Relaxed structures: Nb2WMoSe8

Biaxial strain was applied to Nb2WMoSe8 in the (010) plane. Positive strain is tensile. Indices refer to the conventional cell of the ordered crystal (Imm2). On the hexagonal axes of the simpler crystal in which Mo and W aren't told apart, (010) is of the type {0001}. The atoms and the rest of the lattice relaxed, so that the only stress is the imposed one.

Nb2WMoSe8 (Imm2), +1% biaxial strain in the (010) plane, relaxed in PBE+D3(BJ) (VASP):
{"group": "Imm2", "cell": {"a": 3.382, "b": 25.16, "c": 5.86}, "sites": [["Mo", "2a", 0, 0, 0.6681], ["Nb", "4d", 0, 0.25, 0.3329], ["Se", "4d", 0, 0.0652, 0.3337], ["Se", "4d", 0, 0.1826, 0.6663], ["Se", "4d", 0, 0.3174, 0.6661], ["Se", "4d", 0, 0.4347, 0.3339], ["W", "2b", 0, 0.5, 0.666]]}

Nb2WMoSe8 (Imm2), +2% biaxial strain in the (010) plane, relaxed in PBE+D3(BJ) (VASP):
{"group": "Imm2", "cell": {"a": 3.416, "b": 25.065, "c": 5.918}, "sites": [["Mo", "2a", 0, 0, 0.6681], ["Nb", "4d", 0, 0.25, 0.333], ["Se", "4d", 0, 0.065, 0.3335], ["Se", "4d", 0, 0.1828, 0.6664], ["Se", "4d", 0, 0.3172, 0.6662], ["Se", "4d", 0, 0.4349, 0.334], ["W", "2b", 0, 0.5, 0.6658]]}

Nb2WMoSe8 (Imm2), +3% biaxial strain in the (010) plane, relaxed in PBE+D3(BJ) (VASP):
{"group": "Imm2", "cell": {"a": 3.449, "b": 24.971, "c": 5.976}, "sites": [["Mo", "2a", 0, 0, 0.3319], ["Nb", "4d", 0, 0.25, 0.6669], ["Se", "4d", 0, 0.0648, 0.6668], ["Se", "4d", 0, 0.1831, 0.3335], ["Se", "4d", 0, 0.3169, 0.3337], ["Se", "4d", 0, 0.4351, 0.6659], ["W", "2b", 0, 0.5, 0.3343]]}

Nb2WMoSe8 (Imm2), +3% biaxial strain in the (010) plane, other dimensions held, relaxed in PBE+D3(BJ) (VASP):
{"group": "Imm2", "cell": {"a": 3.449, "b": 25.257, "c": 5.976}, "sites": [["Mo", "2a", 0, 0, 0.332], ["Nb", "4d", 0, 0.25, 0.6669], ["Se", "4d", 0, 0.0642, 0.6669], ["Se", "4d", 0, 0.1837, 0.3335], ["Se", "4d", 0, 0.3163, 0.3337], ["Se", "4d", 0, 0.4357, 0.666], ["W", "2b", 0, 0.5, 0.3344]]}
